Computed properties of Ti2VTa3Ge3 (Amm2)

This crystal was built from TiTaGe (P-62m) by replacing 33.3% of the Ti by V in an ordered pattern.

The geometry is from r2SCAN (VASP, 500 eV cutoff) under symmetry constraints. Values from PBEsol (VASP), the machine-learned potential MACE-MPA-0 and optPBE-vdW (VASP) follow a separate relaxation.

Computing times, on virtual CPUs of a shared Intel Xeon server
Method | k-points | One run
r2SCAN (VASP) | 5×5×8 | not given
r2SCAN (GPAW) | 5×5×8 | 2.4 min on 8 CPUs
PBEsol (VASP) | 5×5×8 | not given
optPBE-vdW (VASP) | 5×5×8 | not given
rSCAN (VASP) | 5×5×8 | not given
MACE-MPA-0 | n/a | under 1 s on 1 CPU
PBEsol+DMFT (w2dynamics) | 10×6×6 | not given
One run is the wall time to compute the 9-atom cell from scratch, at fixed geometry with those k-points, plus any analysis of its bands, orbitals and charges, which differs between methods. DMFT's k-points and times are for primitive cells, which can have fewer atoms, and one run covers its bands and all the iterations of its loop.

optPBE-vdW is a nonlocal van der Waals functional whose exchange was fitted to molecular dimers. The density of states is a broadened average over interpolated bands, and can be 20% or more from the value at the Fermi level itself.

The crystal is orthorhombic (Amm2). Its primitive cell in extended XYZ format, in Å:
9
Lattice="6.8661 0 0 -3.433 5.9581 0 0 0 3.5146" pbc="T T T"
V 1.853 0 0
Ti 2.544 4.483 0
Ti 5.977 1.475 0
Ge 0.158 0 1.757
Ge -0.034 3.941 0
Ge 3.399 2.017 0
Ta 3.932 0 1.757
Ta 1.385 2.464 1.757
Ta 4.818 3.494 1.757

At 0 K, MACE-MPA-0 finds no imaginary vibration in a supercell of 18 atoms. Its r2SCAN energy of mixing from TiTaGe and VTaGe in the P-62m structure is +32 meV/atom.

Property | r2SCAN | PBEsol | MACE-MPA-0 | optPBE-vdW
Formation energy (eV/atom) | −0.460 | −0.465 | −0.453 | −0.373
Volume per atom (Å³) | 15.98 | 15.66 | 15.85 | 16.28
Bulk modulus (GPa) | n/a | n/a | 191 | n/a
Density of states within 0.4 eV of E_F (states/eV per atom) | 0.75 | 0.83 | n/a | 0.84

It has no band gap in r2SCAN, and the states at the Fermi level are mainly Ti d, V d and Ta d. Dynamical mean-field theory (PBEsol+DMFT in w2dynamics; U = 3.7 eV and J = 0.57 eV on Ti d; U = 4.9 eV and J = 0.64 eV on V d) describes the paramagnet at 600 K. Such results depend on U and J. The paramagnet is a Fermi liquid. It has a mass enhancement of 1.2 and no large unscreened d moment.